Ta4W3 (Cm)

The starting structure is a calculated one from the Alexandria database (agm005533607).

Method
r2SCAN: meta-GGA DFT (our DFT code), gave the structure
HSE06: hybrid DFT (our DFT code), at the r2SCAN geometry
PBEsol: plane-wave DFT (our DFT code), relaxed for itself
PET-OMAD-S: machine-learned potential, relaxed for itself

Computing times, on virtual CPUs of a shared AMD EPYC server
Method | k-points | One run
r2SCAN (our DFT code) | 12×12×5 | 3 min on 1 CPU
r2SCAN (VASP) | 12×12×5 | not given
PBEsol (our DFT code) | 12×12×5 | 1.9 min on 1 CPU
r2SCAN+SOC (our DFT code) | 12×12×5 | 1.7 min on 4 CPUs
HSE06 (our DFT code) | 11×11×5 | 2.1 min on 8 CPUs
HSEsol (our DFT code) | 11×11×5 | 2.6 min on 8 CPUs
PET-OMAD-S | n/a | under 1 s on 1 CPU
One run is the wall time to compute the 7-atom cell from scratch, at fixed geometry with those k-points, plus any analysis of its bands, orbitals and charges, which differs between methods.

HSE06 tends to make a metal's bands too wide and its moments too large, so a GGA is often nearer to measurement. The density of states is a broadened average over interpolated bands, and can be 20% or more from the value at the Fermi level itself.

Structure
The crystal is monoclinic (Cm). Its primitive cell in JSON:
{"lattice_angstrom": [[5.1276, -1.614, -0.0026], [5.1276, 1.614, -0.0026], [-1.0253, 0.0, 7.1915]], "species": ["Ta", "Ta", "Ta", "Ta", "W", "W", "W"], "fractional": [[0.9998, 0.9998, 0.9995], [0.8598, 0.8598, 0.568], [0.72, 0.72, 0.1534], [0.2792, 0.2792, 0.8545], [0.5723, 0.5723, 0.7122], [0.4343, 0.4343, 0.2873], [0.1395, 0.1395, 0.4315]]}

Properties
Property | r2SCAN | HSE06 | PBEsol | PET-OMAD-S
Formation energy (eV/atom) | −0.076 | n/a | −0.076 | −0.064
Volume per atom (Å³) | 17.00 | n/a | 16.69 | 16.74
Bulk modulus (GPa) | n/a | n/a | 251 | 218
Density of states at E_F (states/eV per atom) | 0.75 | 0.63 | 0.76 | n/a
Shear modulus (GPa) | n/a | n/a | 87 | 65
Debye temperature from elasticity (K) | n/a | n/a | 286 | 248
Highest phonon at Γ (cm⁻¹) | n/a | n/a | 196 | 192

It has no band gap in r2SCAN, and the states at the Fermi level are mainly Ta d and W d. It has none in HSE06 or HSEsol either.

Stability
At 0 K, PBEsol finds no imaginary vibration at the zone centre.